Relaxed structures: CaAgGaSb2

Biaxial strain was applied to CaAgGaSb2 in the (0001) plane. Positive strain is tensile. Indices refer to the conventional cell of the ordered crystal (P3m1). The atoms and the rest of the lattice relaxed, so that the only stress is the imposed one.

CaAgGaSb2 (P3m1), -2% biaxial strain in the (0001) plane, relaxed in PBEsol (GPAW):
{"group": "P3m1", "cell": {"a": 4.43, "c": 7.5}, "sites": [["Ag", "1c", "2/3", "1/3", 0.3662], ["Ca", "1a", 0, 0, 0.0234], ["Ga", "1b", "1/3", "2/3", 0.608], ["Sb", "1b", "1/3", "2/3", 0.2486], ["Sb", "1c", "2/3", "1/3", 0.7538]]}

CaAgGaSb2 (P3m1), -1% biaxial strain in the (0001) plane, relaxed in PBEsol (GPAW):
{"group": "P3m1", "cell": {"a": 4.476, "c": 7.428}, "sites": [["Ag", "1c", "2/3", "1/3", 0.3602], ["Ca", "1a", 0, 0, 0.0241], ["Ga", "1b", "1/3", "2/3", 0.6114], ["Sb", "1b", "1/3", "2/3", 0.2497], ["Sb", "1c", "2/3", "1/3", 0.7547]]}

CaAgGaSb2 (P3m1), +1% biaxial strain in the (0001) plane, relaxed in PBEsol (GPAW):
{"group": "P3m1", "cell": {"a": 4.566, "c": 7.294}, "sites": [["Ag", "1c", "2/3", "1/3", 0.3467], ["Ca", "1a", 0, 0, 0.0252], ["Ga", "1b", "1/3", "2/3", 0.6192], ["Sb", "1b", "1/3", "2/3", 0.2527], ["Sb", "1c", "2/3", "1/3", 0.7562]]}

CaAgGaSb2 (P3m1), +2% biaxial strain in the (0001) plane, relaxed in PBEsol (GPAW):
{"group": "P3m1", "cell": {"a": 4.611, "c": 7.225}, "sites": [["Ag", "1c", "2/3", "1/3", 0.3392], ["Ca", "1a", 0, 0, 0.0256], ["Ga", "1b", "1/3", "2/3", 0.6237], ["Sb", "1b", "1/3", "2/3", 0.2546], ["Sb", "1c", "2/3", "1/3", 0.7569]]}

CaAgGaSb2 (P3m1), +2% biaxial strain in the (0001) plane, other dimensions held, relaxed in PBEsol (GPAW):
{"group": "P3m1", "cell": {"a": 4.611, "c": 7.363}, "sites": [["Ag", "1c", "2/3", "1/3", 0.3359], ["Ca", "1a", 0, 0, 0.028], ["Ga", "1b", "1/3", "2/3", 0.6223], ["Sb", "1b", "1/3", "2/3", 0.2585], ["Sb", "1c", "2/3", "1/3", 0.7553]]}
